HfZr2Ga (Pmm2)

HfZr2Ga was built from HfZr2Al (Pmm2; itself made from HfZr by substitution) by replacing Al by Ga.

How was it computed?
We optimised the atoms and lattice with plane-wave PBEsol, keeping the symmetry.

Computing times, on virtual CPUs of a shared Intel Xeon (Granite Rapids) server
Method | k-points | One run
PBEsol | 12×8×7 | 2.1 min on 1 CPU
r2SCAN | 12×8×7 | 1.7 min on 1 CPU
One run is the wall time to compute the 4-atom cell from scratch, at fixed geometry with those k-points, plus any analysis of its bands, orbitals and charges, which differs between methods.

A machine-learned potential finds that this structure, once disturbed, distorts and gains at least 20 meV per atom. The density of states is a broadened average over interpolated bands, and can be 20% or more from the value at the Fermi level itself. The Fermi velocity is from interpolated bands, which at times puts it 10 to 20% too low.

Where are the atoms?
The crystal is orthorhombic (Pmm2). Its primitive cell in POSCAR format:
HfZr2Ga
1.0
3.0782 0 0
0 4.9804 0
0 0 5.2558
Ga Zr Hf
1 2 1
Direct
0 0.5 0.6621
0 0 0.0035
0.5 0 0.5159
0.5 0.5 0.1518

What does the calculation predict?
Method | Formation energy (eV/atom) | Volume per atom (Å³) | Density of states at E_F (states/eV per atom) | Mean Fermi velocity (10⁵ m/s)
PBEsol | −0.208 | 20.14 | 0.93 | 2.6

It has no band gap in PBEsol, and the states at the Fermi level are mainly Zr d and Hf d. The machine-learned potential SevenNet-0 has no result, as it relaxes the crystal to another structure.